Computed properties of V2GeO (Cmmm)

V2GeO was built from Ti2SnO (Cmmm; itself made from ZrTi2O by substitution) by replacing Sn by Ge, then replacing Ti by V.

Structure relaxed by PBEsol in the program VASP. Also run on that structure: SCAN (VASP). Relaxed separately: PBE+U (GPAW; U = 4.0 eV on Fe 3d, U = 3.25 eV on V 3d).

Computing times, on virtual CPUs of a shared server
Method | k-points | One run
PBEsol (VASP) | 9×9×14 | not given
PBE+U (GPAW) | 9×9×14 | 1.8 min on 4 CPUs
SCAN (VASP) | 9×9×14 | not given
One run is the wall time to compute the 4-atom cell from scratch, at fixed geometry with those k-points, plus any analysis of its bands, orbitals and charges, which differs between methods.

A machine-learned potential finds that this structure, once disturbed, distorts and gains at least 69 meV per atom. The density of states is a broadened average over interpolated bands, and can be 20% or more from the value at the Fermi level itself. The Fermi velocity is from interpolated bands, which at times puts it 10 to 20% too low.

{"space_group": "Cmmm (No. 65)", "abc_angstrom": [5.104, 7.323, 2.611], "angles": [90, 90, 90], "sites": [["O", "2b", 0, 0.5, 0], ["V", "4j", 0, 0.2971, 0.5], ["Ge", "2a", 0, 0, 0]]}

Property | Method and value
Formation energy (eV/atom) | PBEsol gives −0.837
Volume per atom (Å³) | PBEsol gives 12.20, PBE+U gives 13.10
Density of states at E_F (states/eV per atom) | PBEsol gives 0.72, PBE+U gives 0.59, SCAN gives 0.59
Highest phonon at Γ (cm⁻¹) | PBEsol gives 602
Mean Fermi velocity (10⁵ m/s) | PBEsol gives 3.0, PBE+U gives 3.2, SCAN gives 3.4

It has no band gap in PBEsol, and the states at the Fermi level are mainly V d. The machine-learned potential MACE-MPA-0 has no result, as it relaxes the crystal to another structure.

At 0 K, PBEsol finds it unstable, with imaginary vibration at the zone centre (down to 176i cm⁻¹).